Relaxed structures: Au5In2Sn2

In Au5In2Sn2 at 0.5 GPa, every Au atom was replaced by Cu or Ag. Each began in the structure of Au5In2Sn2, and the atoms and the lattice relaxed at 0.5 GPa within its symmetry.

Au5In2Sn2 (P-3m1), at 0.5 GPa, relaxed in PBEsol (GPAW):
{"group": "P-3m1", "cell": {"a": 4.317, "c": 11.817}, "sites": [["Au", "1a", 0, 0, 0], ["Au", "2d", "1/3", "2/3", 0.2353], ["Au", "2d", "1/3", "2/3", 0.5511], ["In", "2c", 0, 0, 0.3459], ["Sn", "2d", "1/3", "2/3", 0.8796]]}

Au5In2Sn2 (P-3m1), at 0.5 GPa, relaxed in SG4 (VASP):
{"group": "P-3m1", "cell": {"a": 4.349, "c": 11.469}, "sites": [["Au", "1a", 0, 0, 0], ["Au", "2d", "1/3", "2/3", 0.2379], ["Au", "2d", "1/3", "2/3", 0.5494], ["In", "2c", 0, 0, 0.3469], ["Sn", "2d", "1/3", "2/3", 0.8782]]}

Cu5In2Sn2 (P-3m1), at 0.5 GPa, relaxed in PBEsol (GPAW):
{"group": "P-3m1", "cell": {"a": 4.32, "c": 10.253}, "sites": [["Cu", "1a", 0, 0, 0], ["Cu", "2d", "1/3", "2/3", 0.4202], ["Cu", "2d", "1/3", "2/3", 0.6505], ["In", "2c", 0, 0, 0.3138], ["Sn", "2d", "1/3", "2/3", 0.9042]]}

Cu5In2Sn2 (P-3m1), at 0.5 GPa, relaxed in SG4 (VASP):
{"group": "P-3m1", "cell": {"a": 4.32, "c": 10.219}, "sites": [["Cu", "1a", 0, 0, 0], ["Cu", "2d", "1/3", "2/3", 0.4172], ["Cu", "2d", "1/3", "2/3", 0.6473], ["In", "2c", 0, 0, 0.3092], ["Sn", "2d", "1/3", "2/3", 0.9029]]}

Cu5In2Sn2 (P-3m1), at 0.5 GPa, relaxed in r2SCAN (VASP):
{"group": "P-3m1", "cell": {"a": 4.352, "c": 10.384}, "sites": [["Cu", "1a", 0, 0, 0], ["Cu", "2d", "1/3", "2/3", 0.4287], ["Cu", "2d", "1/3", "2/3", 0.6578], ["In", "2c", 0, 0, 0.3267], ["Sn", "2d", "1/3", "2/3", 0.9075]]}

Ag5In2Sn2 (P-3m1), at 0.5 GPa, relaxed in PBEsol (GPAW):
{"group": "P-3m1", "cell": {"a": 4.696, "c": 9.473}, "sites": [["Ag", "1a", 0, 0, 0], ["Ag", "2d", "1/3", "2/3", 0.261], ["Ag", "2d", "1/3", "2/3", 0.5622], ["In", "2c", 0, 0, 0.3355], ["Sn", "2d", "1/3", "2/3", 0.8863]]}

Ag5In2Sn2 (P-3m1), at 0.5 GPa, relaxed in SG4 (VASP):
{"group": "P-3m1", "cell": {"a": 4.713, "c": 9.386}, "sites": [["Ag", "1a", 0, 0, 0], ["Ag", "2d", "1/3", "2/3", 0.2547], ["Ag", "2d", "1/3", "2/3", 0.5594], ["In", "2c", 0, 0, 0.3354], ["Sn", "2d", "1/3", "2/3", 0.887]]}

Ag5In2Sn2 (P-3m1), at 0.5 GPa, relaxed in r2SCAN (VASP):
{"group": "P-3m1", "cell": {"a": 4.67, "c": 10.067}, "sites": [["Ag", "1a", 0, 0, 0], ["Ag", "2d", "1/3", "2/3", 0.2699], ["Ag", "2d", "1/3", "2/3", 0.5617], ["In", "2c", 0, 0, 0.34], ["Sn", "2d", "1/3", "2/3", 0.876]]}
